Relaxed structures: In2Ge2O7

In In2Ge2O7 at 5 GPa, every Ge atom was replaced by Si or Hf. Each began in the structure of In2Ge2O7, and the atoms and the lattice relaxed at 5 GPa within its symmetry.

In2Si2O7 (C2/m), at 5 GPa, relaxed in PBE (VASP):
{"group": "C2/m", "cell": {"a": 6.659, "b": 8.635, "c": 4.715, "beta": 102.51}, "sites": [["In", "4g", 0, 0.3064, 0], ["O", "2c", 0, 0, 0.5], ["O", "4i", 0.1091, 0.5, 0.2815], ["O", "8j", 0.2365, 0.1572, 0.221], ["Si", "4i", 0.2216, 0, 0.4115]]}

In2Hf2O7 (C2/m), at 5 GPa, relaxed in PBE (VASP):
{"group": "C2/m", "cell": {"a": 6.826, "b": 8.781, "c": 5.45, "beta": 98.62}, "sites": [["Hf", "4i", 0.2395, 0.5, 0.5872], ["In", "4g", 0, 0.3027, 0], ["O", "2c", 0, 0, 0.5], ["O", "4i", 0.0553, 0.5, 0.261], ["O", "8j", 0.2376, 0.1885, 0.2151]]}
